Relaxed structures: Ti3WRu3Co

In Ti3WRu3Co, every W atom was replaced by Nb or Mo. Each began in the structure of Ti3WRu3Co, and the atoms and the lattice relaxed within its symmetry.

Ti3WRu3Co (P4mm), spin-polarized, relaxed in r2SCAN:
{"group": "P4mm", "cell": {"a": 3.048, "c": 12.252}, "sites": [["Co", "1b", 0.5, 0.5, 0.623], ["Ru", "1b", 0.5, 0.5, 0.1246], ["Ru", "1b", 0.5, 0.5, 0.3769], ["Ru", "1b", 0.5, 0.5, 0.8757], ["Ti", "1a", 0, 0, 0.002], ["Ti", "1a", 0, 0, 0.2524], ["Ti", "1a", 0, 0, 0.5023], ["W", "1a", 0, 0, 0.7432]]}

Ti3WRu3Co (P4mm), spin-polarized, relaxed in HSE06:
{"group": "P4mm", "cell": {"a": 3.033, "c": 12.294}, "sites": [["Co", "1b", 0.5, 0.5, 0.6218], ["Ru", "1b", 0.5, 0.5, 0.1249], ["Ru", "1b", 0.5, 0.5, 0.3753], ["Ru", "1b", 0.5, 0.5, 0.8783], ["Ti", "1a", 0, 0, 0.0024], ["Ti", "1a", 0, 0, 0.2517], ["Ti", "1a", 0, 0, 0.5009], ["W", "1a", 0, 0, 0.7446]]}

Ti3NbRu3Co (P4mm), spin-polarized, relaxed in r2SCAN:
{"group": "P4mm", "cell": {"a": 3.065, "c": 12.349}, "sites": [["Co", "1b", 0.5, 0.5, 0.6178], ["Nb", "1a", 0, 0, 0.7461], ["Ru", "1b", 0.5, 0.5, 0.1264], ["Ru", "1b", 0.5, 0.5, 0.3753], ["Ru", "1b", 0.5, 0.5, 0.8793], ["Ti", "1a", 0, 0, 0.003], ["Ti", "1a", 0, 0, 0.2518], ["Ti", "1a", 0, 0, 0.5002]]}

Ti3NbRu3Co (P4mm), spin-polarized, relaxed in HSE06:
{"group": "P4mm", "cell": {"a": 3.058, "c": 12.346}, "sites": [["Co", "1b", 0.5, 0.5, 0.6184], ["Nb", "1a", 0, 0, 0.7475], ["Ru", "1b", 0.5, 0.5, 0.1262], ["Ru", "1b", 0.5, 0.5, 0.3738], ["Ru", "1b", 0.5, 0.5, 0.8803], ["Ti", "1a", 0, 0, 0.0032], ["Ti", "1a", 0, 0, 0.2513], ["Ti", "1a", 0, 0, 0.4994]]}

Ti3MoRu3Co (P4mm), spin-polarized, unstable to distortion according to a learned potential, relaxed in r2SCAN:
{"group": "P4mm", "cell": {"a": 3.048, "c": 12.238}, "sites": [["Co", "1b", 0.5, 0.5, 0.6223], ["Mo", "1a", 0, 0, 0.743], ["Ru", "1b", 0.5, 0.5, 0.1248], ["Ru", "1b", 0.5, 0.5, 0.3771], ["Ru", "1b", 0.5, 0.5, 0.8765], ["Ti", "1a", 0, 0, 0.001], ["Ti", "1a", 0, 0, 0.2523], ["Ti", "1a", 0, 0, 0.5031]]}

Ti3MoRu3Co (P4mm), spin-polarized, unstable to distortion according to a learned potential, relaxed in HSE06:
{"group": "P4mm", "cell": {"a": 3.039, "c": 12.228}, "sites": [["Co", "1b", 0.5, 0.5, 0.6219], ["Mo", "1a", 0, 0, 0.7441], ["Ru", "1b", 0.5, 0.5, 0.125], ["Ru", "1b", 0.5, 0.5, 0.3759], ["Ru", "1b", 0.5, 0.5, 0.8777], ["Ti", "1a", 0, 0, 0.0009], ["Ti", "1a", 0, 0, 0.2518], ["Ti", "1a", 0, 0, 0.5027]]}
